Computed properties of VTaO4 (Pmn21)

VTaO4 was modelled from VNbO4 (Pmn21; itself made from NbO2 by substitution) by replacing Nb by Ta.

Structure relaxed by LDA in the program Quantum ESPRESSO. Also run on that structure: AM05+U (VASP; U = 4 eV on V d). Relaxed separately: the machine-learned potential SevenNet-l3i5.

Computing times, on virtual CPUs of a shared server
Method | k-points | One run
LDA (Quantum ESPRESSO) | 11×4×7 | 4.2 min on 16 CPUs
AM05+U (VASP) | 11×4×7 | not given
r2SCAN+rVV10 (VASP) | 11×4×7 | not given
SevenNet-l3i5 | n/a | under 1 s on 1 CPU
One run is the wall time to compute the 12-atom cell from scratch, at fixed geometry with those k-points, plus any analysis of its bands, orbitals and charges, which differs between methods.

LDA often misses the gap of magnetic compounds like this one. Bulk VTaO4 was computed with parallel spins. At its relaxed geometry under LDA, one antiparallel start ends about 170 meV per magnetic atom higher, and no other order was tried.

{"space_group": "Pmn21 (No. 31)", "abc_angstrom": [2.959, 9.245, 4.614], "angles": [90, 90, 90], "sites": [["O", "2a", 0, 0.9747, 0.3037], ["O", "2a", 0, 0.7737, 0.708], ["O", "2a", 0, 0.2793, 0.6984], ["O", "2a", 0, 0.476, 0.3024], ["V", "2a", 0, 0.6077, 0.9991], ["Ta", "2a", 0, 0.1394, 0.9884]]}

Property | Method and value
Formation energy (eV/atom) | LDA gives −2.961
Spin moment per atom (μB) | LDA gives 0.30, AM05+U gives 0.33
Volume per atom (Å³) | LDA gives 10.52, SevenNet-l3i5 gives 11.61
Bulk modulus (GPa) | SevenNet-l3i5 gives 167

It has no band gap in LDA, and the states at the Fermi level are mainly V d and Ta d.

A sample of this composition has been made, with a cell that fits P42/mnm (quoted by Hiroi, 2015).

At 0 K, SevenNet-l3i5 finds no imaginary vibration in a supercell of 48 atoms.